Relaxed structures: Cs2ZnBr4

In Cs2ZnBr4, one Br atom in 16 (site 3 of 3) was replaced by Cl or Te. All runs used one cell of 28 atoms, in which the atoms and the lattice relaxed.

Cs2ZnBr4 (Pnma), relaxed in PBE (VASP):
{"group": "Pnma", "cell": {"a": 10.459, "b": 7.879, "c": 14.031}, "sites": [["Br", "4c", 0.0057, 0.25, 0.5968], ["Br", "4c", 0.1953, 0.75, 0.908], ["Br", "8d", 0.1702, 0.0023, 0.1468], ["Cs", "4c", 0.0255, 0.75, 0.6709], ["Cs", "4c", 0.1347, 0.25, 0.9097], ["Zn", "4c", 0.2362, 0.25, 0.5749]]}

Cs2ZnBr4 (Pnma), relaxed in PBE+D3(BJ) (CP2K):
{"group": "Pnma", "cell": {"a": 10.358, "b": 7.696, "c": 13.482}, "sites": [["Br", "4c", 0.0105, 0.25, 0.6076], ["Br", "4c", 0.1963, 0.75, 0.9016], ["Br", "8d", 0.1628, 0.0079, 0.149], ["Cs", "4c", 0.0302, 0.75, 0.6639], ["Cs", "4c", 0.1406, 0.25, 0.8952], ["Zn", "4c", 0.2432, 0.25, 0.5757]]}

Cl substituting for Br (site 3 of 3) in Cs2ZnBr4 (Pnma), 1 in 16, relaxed in PBE (VASP):
28
Lattice="-7.849 -0.0029 0.0348 -0.0038 -10.4072 -0.0304 -0.062 0.0408 14.0631" pbc="T T T"
Zn -1.995 -7.637 1.041
Cs -1.977 -1.353 1.136
Br -2.007 -5.223 1.323
Br -5.9 -1.983 1.269
Br -3.982 -8.62 2.042
Br -7.856 -8.61 2.084
Cs -5.906 -5.435 2.404
Cs -5.889 -0.25 4.647
Br -7.829 -3.425 4.986
Br -3.946 -3.432 4.985
Br -1.971 -0.033 5.73
Br -5.907 -7.213 5.782
Cs -1.957 -6.605 5.816
Zn -1.957 -2.445 5.98
Zn -5.89 -7.968 8.113
Cs -5.862 -3.833 8.279
Br -1.928 -3.202 8.317
Br -5.909 -10.382 8.375
Br -3.896 -7.003 9.124
Br -7.856 -7.003 9.176
Cs -1.932 -10.187 9.475
Cs -1.971 -4.858 11.653
Br -4.06 -1.741 11.924
Cl -0.101 -1.712 12.093
Br -6.067 -5.074 12.696
Cs -6.001 -8.954 12.772
Br -2.056 -8.332 12.764
Zn -6.049 -2.662 12.992

Te substituting for Br (site 3 of 3) in Cs2ZnBr4 (Pnma), 1 in 16, spin-polarized, relaxed in PBE (VASP):
28
Lattice="-7.8822 0.0146 -0.0864 0.022 -10.4565 -0.1294 0.1544 0.1754 14.2053" pbc="T T T"
Zn -1.838 -7.578 1.029
Br -6.105 -1.827 1.045
Br -1.803 -5.16 1.251
Cs -1.989 -1.345 1.655
Br -3.857 -8.464 2.088
Br -7.814 -8.451 2.203
Cs -5.866 -5.275 2.269
Br -3.863 -3.314 4.636
Cs -5.872 -0.162 4.598
Br -7.816 -3.385 4.935
Cs -1.839 -6.684 5.214
Br -1.943 -0.035 5.654
Br -5.519 -7.186 5.832
Zn -1.99 -2.453 5.941
Zn -6.03 -8.005 8.093
Cs -5.967 -3.963 8.137
Br -2.262 -3.193 8.236
Br -6.012 0.002 8.292
Br -0.325 -7.044 8.697
Cs -2.22 -10.142 9.283
Br -4.385 -7.163 9.669
Te -7.299 -1.499 11.279
Cs -1.795 -4.893 11.627
Br -3.25 -1.593 12.45
Br -5.443 -4.932 12.887
Zn -5.531 -2.466 12.902
Cs -5.6 -8.791 13.02
Br -1.552 -8.258 12.974
